Relaxed structures: YVO4

In YVO4, one Y atom in 6 was replaced by Ba or Hf. All runs used one cell of 36 atoms, in which the atoms and the lattice relaxed.

Ba substituting for Y in YVO4 (I41/amd), 1 in 6, spin-polarized, relaxed in r2SCAN (VASP):
{"group": "I-4m2", "cell": {"a": 7.238, "c": 19.15}, "sites": [["Ba", "2d", 0, 0.5, 0.75], ["O", "8i", 0, 0.1683, 0.7271], ["O", "8i", 0, 0.1832, 0.0573], ["O", "8i", 0, 0.1839, 0.3913], ["O", "8i", 0, 0.3091, 0.8705], ["O", "8i", 0, 0.3158, 0.5204], ["O", "8i", 0, 0.3178, 0.1922], ["V", "2a", 0, 0, 0], ["V", "2c", 0, 0.5, 0.25], ["V", "4e", 0, 0, 0.3344], ["V", "4f", 0, 0.5, 0.5767], ["Y", "2b", 0, 0, 0.5], ["Y", "4e", 0, 0, 0.1649], ["Y", "4f", 0, 0.5, 0.0856]]}

Ba substituting for Y in YVO4 (I41/amd), 1 in 6, spin-polarized, relaxed in PBEsol (VASP):
{"group": "I-4m2", "cell": {"a": 7.208, "c": 18.996}, "sites": [["Ba", "2b", 0, 0, 0.5], ["O", "8i", 0, 0.1828, 0.9419], ["O", "8i", 0, 0.1848, 0.2699], ["O", "8i", 0, 0.191, 0.62], ["O", "8i", 0, 0.3158, 0.1415], ["O", "8i", 0, 0.3162, 0.8077], ["O", "8i", 0, 0.3311, 0.478], ["V", "2a", 0, 0, 0], ["V", "2d", 0, 0.5, 0.75], ["V", "4e", 0, 0, 0.3266], ["V", "4f", 0, 0.5, 0.0841], ["Y", "2c", 0, 0.5, 0.25], ["Y", "4e", 0, 0, 0.1644], ["Y", "4f", 0, 0.5, 0.5853]]}

Hf substituting for Y in YVO4 (I41/amd), 1 in 6, relaxed in r2SCAN (VASP):
{"group": "I-4m2", "cell": {"a": 7.058, "c": 18.808}, "sites": [["Hf", "2b", 0, 0, 0.5], ["O", "8i", 0, 0.1788, 0.5998], ["O", "8i", 0, 0.1846, 0.2779], ["O", "8i", 0, 0.1861, 0.9419], ["O", "8i", 0, 0.3038, 0.4737], ["O", "8i", 0, 0.3153, 0.8088], ["O", "8i", 0, 0.3153, 0.1415], ["V", "2a", 0, 0, 0], ["V", "2d", 0, 0.5, 0.75], ["V", "4e", 0, 0, 0.337], ["V", "4f", 0, 0.5, 0.0829], ["Y", "2c", 0, 0.5, 0.25], ["Y", "4e", 0, 0, 0.1676], ["Y", "4f", 0, 0.5, 0.583]]}

Hf substituting for Y in YVO4 (I41/amd), 1 in 6, relaxed in PBEsol (VASP):
{"group": "I-4m2", "cell": {"a": 7.04, "c": 18.66}, "sites": [["Hf", "2d", 0, 0.5, 0.75], ["O", "8i", 0, 0.1851, 0.3919], ["O", "8i", 0, 0.1852, 0.0592], ["O", "8i", 0, 0.1964, 0.724], ["O", "8i", 0, 0.3135, 0.1915], ["O", "8i", 0, 0.315, 0.5275], ["O", "8i", 0, 0.3206, 0.8497], ["V", "2a", 0, 0, 0], ["V", "2c", 0, 0.5, 0.25], ["V", "4e", 0, 0, 0.333], ["V", "4f", 0, 0.5, 0.5868], ["Y", "2b", 0, 0, 0.5], ["Y", "4e", 0, 0, 0.1669], ["Y", "4f", 0, 0.5, 0.0825]]}
